Relaxed structures: CdSnO3

Biaxial strain was applied to CdSnO3 in the (010) plane. Positive strain is tensile. Indices refer to the conventional cell of the ordered crystal (C2/m). The atoms and the rest of the lattice relaxed, so that the only stress is the imposed one.

CdSnO3 (C2/m), unstable to distortion according to a learned potential, relaxed in PBE (VASP):
{"group": "C2/m", "cell": {"a": 13.971, "b": 3.336, "c": 6.498, "beta": 105.44}, "sites": [["Cd", "4i", 0.0852, 0, 0.7816], ["O", "4i", 0.0163, 0.5, 0.2727], ["O", "4i", 0.1721, 0, 0.1234], ["O", "4i", 0.1812, 0, 0.5512], ["Sn", "4i", 0.162, 0.5, 0.3118]]}

CdSnO3 (C2/m), -1% biaxial strain in the (010) plane, relaxed in PBE (VASP):
{"group": "C2/m", "cell": {"a": 13.83, "b": 3.358, "c": 6.433, "beta": 105.44}, "sites": [["Cd", "4i", 0.0847, 0, 0.7801], ["O", "4i", 0.0161, 0.5, 0.27], ["O", "4i", 0.1741, 0, 0.1218], ["O", "4i", 0.1805, 0, 0.549], ["Sn", "4i", 0.1628, 0.5, 0.309]]}

CdSnO3 (C2/m), -2% biaxial strain in the (010) plane, relaxed in PBE (VASP):
{"group": "C2/m", "cell": {"a": 13.691, "b": 3.381, "c": 6.368, "beta": 105.44}, "sites": [["Cd", "4i", 0.0839, 0, 0.7785], ["O", "4i", 0.016, 0.5, 0.2664], ["O", "4i", 0.1764, 0, 0.1201], ["O", "4i", 0.1796, 0, 0.5463], ["Sn", "4i", 0.1637, 0.5, 0.3059]]}

CdSnO3 (C2/m), -3% biaxial strain in the (010) plane, relaxed in PBE (VASP):
{"group": "C2/m", "cell": {"a": 13.551, "b": 3.407, "c": 6.303, "beta": 105.44}, "sites": [["Cd", "4i", 0.0827, 0, 0.7763], ["O", "4i", 0.0159, 0.5, 0.2632], ["O", "4i", 0.1785, 0, 0.118], ["O", "4i", 0.1787, 0, 0.5434], ["Sn", "4i", 0.1648, 0.5, 0.3024]]}

CdSnO3 (C2/m), -3% biaxial strain in the (010) plane, other dimensions held, relaxed in PBE (VASP):
{"group": "C2/m", "cell": {"a": 13.551, "b": 3.336, "c": 6.303, "beta": 105.44}, "sites": [["Cd", "4i", 0.0849, 0, 0.7773], ["O", "4i", 0.0159, 0.5, 0.2605], ["O", "4i", 0.1783, 0, 0.542], ["O", "4i", 0.1812, 0, 0.1171], ["Sn", "4i", 0.1646, 0.5, 0.3024]]}
